Ba5MoV4O15 (Cmmm)

The starting structure is that of Ba5Ti4MoO15 (Cmmm), with Ti replaced by V.

VASP relaxed the atoms and the lattice in PBE+U, with PBE PAW potentials (O, V_pv, Mo_pv, Ba_sv_GW), a 520 eV cutoff, Gaussian smearing of 0.05 eV, U = 3.25 eV on V d, U = 4.38 eV on Mo d and 6×4×4 k-points along the computed cell's own vectors. r2SCAN was run once at that geometry, with no U, from the same starting spins. The spins are collinear and spin–orbit coupling is left out, so no moment has an orbital part. An atom's moment is the part within a sphere round it, so the atoms' moments needn't add up to the cell's. In a test, such moments on V to Ni lay typically 0.2 to 0.4 μB from measured ordered moments. In a test, a search of spin orders like the one below ended with antiparallel spins for three in four known antiferromagnets, and with parallel ones for seven in eight ferromagnets.

Computing times, on virtual CPUs of a shared server
Method | k-points | Work | Runs | Total CPU time
PBE+U (VASP) | 6×4×4 | 1 cell of 25 atoms, relaxed | 8 | 23 h
r2SCAN (VASP) | 6×4×4 | 1 cell of 25 atoms, fixed geometry | 1 | 2.6 h
A total includes any relaxation, mostly from another method's geometry, and further runs for band edges, spin states, other properties or references, whose cells and meshes can differ.

A machine-learned potential finds that the relaxed structure, once disturbed, distorts and gains about 10 meV per atom or more. In a metal, r2SCAN tends to overstate moments. The PBE+U formation energy is against the pure elements, each relaxed by the same method but with no U on V or Mo. It includes the fitted corrections of Wang et al. (2021) that the Materials Project uses: −0.687 eV for each O, −1.700 eV for each V and −3.202 eV for each Mo. In a test on known compounds, such values lay typically 0.05 eV per atom from measured enthalpies, and over 0.18 in one case of ten. It doesn't show whether the crystal is stable against other compounds.

Property | Method and value
Net spin moment of the 25-atom cell | PBE+U gives 6.00 μB, r2SCAN gives 6.00 μB
Formation energy | PBE+U gives −2.813 eV/atom
Volume | PBE+U gives 13.14 Å³ per atom

In PBE+U the state given has parallel spins, and no gap or one of under 0.1 eV. Its spins started with sizes of 3 μB on V and 1 μB on Mo. The crystal was first relaxed from a start with parallel spins, and two other patterns of signs were then tried at that geometry. The first state is the one given. The nearest other had antiparallel spins that don't cancel, with a net moment of 4.11 μB for this cell, and lay within 1 meV per atom of Mo or V of it, above or below. So small a difference leaves the true order open. The relaxation kept the symmetry of the atoms and their starting spins. Any distortions of under 0.02 Å were then averaged out.

The crystal is orthorhombic, Cmmm (No. 65), with a = 5.732 Å, b = 28.603 Å, c = 4.006 Å. These and the sites are of the conventional cell, and the computed one has 25 atoms.

Element | Site | Position | Spin moment in PBE+U (μB) | Spin moment in r2SCAN (μB)
O | 8p | 0.2531, 0.1472, 0 | −0.04 | −0.05
O | 8p | 0.2456, 0.0488, 0 | −0.01 | 0.00
O | 4e | 1/4, 1/4, 0 | −0.01 | −0.01
O | 4j | 0, 0.1987, 1/2 | −0.09 | −0.07
O | 4j | 0, 0.4009, 1/2 | 0.00 | −0.02
O | 2d | 0, 0, 1/2 | −0.06 | −0.01
V | 4i | 0, 0.3958, 0 | 1.09 | 1.14
V | 4i | 0, 0.2008, 0 | 1.49 | 1.46
Mo | 2a | 0, 0, 0 | 1.00 | 0.74
Ba | 4j | 0, 0.2992, 1/2 | 0.00 | 0.00
Ba | 4j | 0, 0.1013, 1/2 | 0.00 | 0.00
Ba | 2c | 0, 1/2, 1/2 | 0.00 | 0.00